AlHf2VO8 (I-4)

The starting structure is that of HfGeO4 (I4_1/a), with Ge replaced by equal parts of Al and V in one ordered arrangement.

How was it computed?
We optimised the atoms and lattice with plane-wave PBE in GPAW, keeping the symmetry. We then ran r2SCAN (VASP) and PBEsol (VASP) on the result. For comparison we relaxed it with the machine-learned potential PET-OMat-S.

Computing times, on virtual CPUs of a shared server
Method | k-points | One run
PBE (GPAW) | 7×7×7 | 3.3 min on 8 CPUs
PBEsol (VASP) | 7×7×7 | not given
r2SCAN (VASP) | 7×7×7 | not given
PET-OMat-S | n/a | under 1 s on 1 CPU
One run is the wall time to compute the 12-atom cell from scratch, at fixed geometry with those k-points, plus any analysis of its bands, orbitals and charges, which differs between methods.

What does the calculation predict?
Band gap (eV): PBE gives 1.70, r2SCAN gives 1.96, PBEsol gives 1.68
Formation energy (eV/atom): PBE gives −2.952
Volume per atom (Å³): PBE gives 10.52, PET-OMat-S gives 10.46
Harmonic-mean electron mass (m_e): r2SCAN gives 3.042, PBEsol gives 2.810
Harmonic-mean hole mass (m_e): r2SCAN gives 3.02, PBEsol gives 2.81

In PBE the gap is indirect; the valence edge is mainly O p; the conduction edge is mainly V d.

What is known of its stability?
At 0 K, PET-OMat-S finds it unstable against strain.

Where are the atoms?
The crystal is tetragonal (I-4). Its primitive cell in extended XYZ format, in Å:
12
Lattice="2.4533 -2.4533 5.2414 -2.4533 2.4533 5.2414 -2.4533 -2.4533 -5.2414" pbc="T T T"
O -1.176 -0.839 3.472
O -0.86 -1.337 0.888
O -1.594 -1.116 6.13
O -1.278 -1.615 -1.769
O -3.569 -0.86 -0.888
O -3.292 -1.278 1.769
O 0.839 -1.176 7.011
O 1.116 -1.594 4.353
Al 0 0 0
V -2.453 0 2.621
Hf 0 0 5.241
Hf 0 -2.453 2.621

Hf has 8 O at 2.14 to 2.28 Å; Al has 4 O at 1.82 Å; V has 4 O at 1.75 Å.